Relaxed structures: Sb2S2Se

In Sb2S2Se, one Se atom in 7 was replaced by P or As. All runs used one cell of 35 atoms, in which the atoms and the lattice relaxed.

Sb2S2Se (R-3m), relaxed in rev-vdW-DF2 (VASP):
{"group": "R-3m", "cell": {"a": 3.961, "c": 27.911}, "sites": [["S", "6c", 0, 0, 0.2132], ["Sb", "6c", 0, 0, 0.4025], ["Se", "3a", 0, 0, 0]]}

P substituting for Se in Sb2S2Se (R-3m), 1 in 7, relaxed in r2SCAN+D3(BJ) (VASP):
{"group": "R-3", "cell": {"a": 10.364, "c": 28.056}, "sites": [["P", "3a", 0, 0, 0], ["S", "6c", 0, 0, 0.2123], ["S", "18f", 0.0478, 0.8103, 0.8839], ["S", "18f", 0.0574, 0.8196, 0.4528], ["Sb", "6c", 0, 0, 0.4066], ["Sb", "18f", 0.0458, 0.813, 0.0621], ["Sb", "18f", 0.0459, 0.8057, 0.2628], ["Se", "18f", 0.0469, 0.8064, 0.666]]}

P substituting for Se in Sb2S2Se (R-3m), 1 in 7, relaxed in rev-vdW-DF2 (VASP):
{"group": "R-3", "cell": {"a": 10.435, "c": 27.768}, "sites": [["P", "3a", 0, 0, 0], ["S", "6c", 0, 0, 0.2107], ["S", "18f", 0.0475, 0.2363, 0.881], ["S", "18f", 0.0529, 0.2384, 0.4548], ["Sb", "6c", 0, 0, 0.4067], ["Sb", "18f", 0.0456, 0.2318, 0.0642], ["Sb", "18f", 0.0475, 0.2402, 0.2623], ["Se", "18f", 0.0465, 0.2382, 0.6663]]}

As substituting for Se in Sb2S2Se (R-3m), 1 in 7, relaxed in r2SCAN+D3(BJ) (VASP):
{"group": "R-3", "cell": {"a": 10.392, "c": 28.069}, "sites": [["As", "3a", 0, 0, 0], ["S", "6c", 0, 0, 0.2131], ["S", "18f", 0.0495, 0.238, 0.8838], ["S", "18f", 0.0617, 0.2373, 0.4531], ["Sb", "6c", 0, 0, 0.4065], ["Sb", "18f", 0.0448, 0.2396, 0.2634], ["Sb", "18f", 0.0454, 0.2356, 0.0636], ["Se", "18f", 0.0465, 0.241, 0.6664]]}

As substituting for Se in Sb2S2Se (R-3m), 1 in 7, relaxed in rev-vdW-DF2 (VASP):
{"group": "R-3", "cell": {"a": 10.464, "c": 27.763}, "sites": [["As", "3a", 0, 0, 0], ["S", "6c", 0, 0, 0.2113], ["S", "18f", 0.0481, 0.8112, 0.8806], ["S", "18f", 0.0568, 0.819, 0.4551], ["Sb", "6c", 0, 0, 0.4062], ["Sb", "18f", 0.0461, 0.8113, 0.0659], ["Sb", "18f", 0.0465, 0.8069, 0.2628], ["Se", "18f", 0.0464, 0.8074, 0.6664]]}
